Relaxed structures: TiIrCoCu

In TiIrCoCu, every Ti atom was replaced by Nb or Ta. Each began in the structure of TiIrCoCu, and the atoms and the lattice relaxed within its symmetry.

TiIrCoCu (F-43m), spin-polarized, unstable to distortion according to a learned potential, relaxed in PBEsol (GPAW):
{"group": "F-43m", "cell": {"a": 5.885}, "sites": [["Co", "4c", 0.25, 0.25, 0.25], ["Cu", "4b", 0, 0, 0.5], ["Ir", "4d", 0.25, 0.25, 0.75], ["Ti", "4a", 0, 0, 0]]}

TiIrCoCu (F-43m), spin-polarized, unstable to distortion according to a learned potential, relaxed in vdW-DF-cx (VASP):
{"group": "F-43m", "cell": {"a": 5.893}, "sites": [["Co", "4c", 0.25, 0.25, 0.25], ["Cu", "4b", 0, 0, 0.5], ["Ir", "4d", 0.25, 0.25, 0.75], ["Ti", "4a", 0, 0, 0]]}

TiIrCoCu (F-43m), spin-polarized, unstable to distortion according to a learned potential, relaxed in MS-PBEl (VASP):
{"group": "F-43m", "cell": {"a": 5.939}, "sites": [["Co", "4c", 0.25, 0.25, 0.25], ["Cu", "4b", 0, 0, 0.5], ["Ir", "4d", 0.25, 0.25, 0.75], ["Ti", "4a", 0, 0, 0]]}

NbIrCoCu (F-43m), relaxed in vdW-DF-cx (VASP):
{"group": "F-43m", "cell": {"a": 5.991}, "sites": [["Co", "4c", 0.25, 0.25, 0.25], ["Cu", "4b", 0, 0, 0.5], ["Ir", "4d", 0.25, 0.25, 0.75], ["Nb", "4a", 0, 0, 0]]}

NbIrCoCu (F-43m), relaxed in r2SCAN (VASP):
{"group": "F-43m", "cell": {"a": 6.009}, "sites": [["Co", "4c", 0.25, 0.25, 0.25], ["Cu", "4b", 0, 0, 0.5], ["Ir", "4d", 0.25, 0.25, 0.75], ["Nb", "4a", 0, 0, 0]]}

NbIrCoCu (F-43m), relaxed in MS-PBEl (VASP):
{"group": "F-43m", "cell": {"a": 5.991}, "sites": [["Co", "4c", 0.25, 0.25, 0.25], ["Cu", "4b", 0, 0, 0.5], ["Ir", "4d", 0.25, 0.25, 0.75], ["Nb", "4a", 0, 0, 0]]}

TaIrCoCu (F-43m), relaxed in vdW-DF-cx (VASP):
{"group": "F-43m", "cell": {"a": 5.993}, "sites": [["Co", "4c", 0.25, 0.25, 0.25], ["Cu", "4b", 0, 0, 0.5], ["Ir", "4d", 0.25, 0.25, 0.75], ["Ta", "4a", 0, 0, 0]]}

TaIrCoCu (F-43m), relaxed in r2SCAN (VASP):
{"group": "F-43m", "cell": {"a": 6.007}, "sites": [["Co", "4c", 0.25, 0.25, 0.25], ["Cu", "4b", 0, 0, 0.5], ["Ir", "4d", 0.25, 0.25, 0.75], ["Ta", "4a", 0, 0, 0]]}

TaIrCoCu (F-43m), relaxed in MS-PBEl (VASP):
{"group": "F-43m", "cell": {"a": 5.985}, "sites": [["Co", "4c", 0.25, 0.25, 0.25], ["Cu", "4b", 0, 0, 0.5], ["Ir", "4d", 0.25, 0.25, 0.75], ["Ta", "4a", 0, 0, 0]]}
